Monoclinic MgPb2Sn3Te2Se4 from first principles

MgPb2Sn3Te2Se4 was built from MgPb2Sn3Te6 (C2/m) by replacing 66.7% of the Te by Se in an ordered pattern.

How was it computed?
VASP relaxed the cell in PBEsol, with PBE PAW potentials (Mg, Se, Sn_d, Te, Pb_d), a 450 eV cutoff, Gaussian smearing of 0.02 eV. That geometry also served for the hybrid HSE06 (VASP). A copy was also relaxed with the machine-learned potential PET-OMat-S.

Computing times, on virtual CPUs of a shared Intel Xeon server
Method | k-points | One run
PBEsol (VASP) | 6×3×6 | not given
r2SCAN (GPAW) | 6×3×6 | 32 min on 8 CPUs
TASK (GPAW) | 6×3×6 | 28 min on 8 CPUs
CAM-B3LYP (VASP) | 3×2×3 | not given
HSE06 (VASP) | 3×2×3 | not given
PET-OMat-S | n/a | under 1 s on 1 CPU
One run is the wall time to compute the 12-atom cell from scratch, at fixed geometry with those k-points, plus any analysis of its bands, orbitals and charges, which differs between methods.

Spin-orbit coupling is left out of the properties listed below, though the crystal holds Pb and Te.

Where are the atoms?
data_MgPb2Sn3Te2Se4
_symmetry_space_group_name_H-M 'C2/m'
_symmetry_Int_Tables_number 12
_cell_length_a 18.685
_cell_length_b 4.28
_cell_length_c 8.561
_cell_angle_alpha 90
_cell_angle_beta 103.08
_cell_angle_gamma 90
loop_
_atom_site_label
_atom_site_fract_x
_atom_site_fract_y
_atom_site_fract_z
Mg1 0 0 0
Sn1 0 0 0.5
Sn2 0.3286 0 0.1619
Se1 0.1582 0 0.0729
Se2 0.1626 0 0.5865
Te1 0.4973 0 0.232
Pb1 0.3298 0 0.6661

What does the calculation predict?
Property | Method and value
Band gap (eV) | PBEsol gives 0.03, HSE06 gives 0.43
Formation energy (eV/atom) | PBEsol gives −0.503, PET-OMat-S gives −0.514
Volume per atom (Å³) | PBEsol gives 27.78, PET-OMat-S gives 29.34
Bulk modulus (GPa) | PET-OMat-S gives 32

TASK in the program GPAW disagrees on the band gap, giving 0.78 eV.

What is known of its stability?
At 0 K, PET-OMat-S finds no imaginary vibration in a supercell of 24 atoms. Its PBEsol energy of mixing from MgPb2Sn3Te6 and MgPb2Sn3Se6 in the C2/m structure is +15 meV/atom.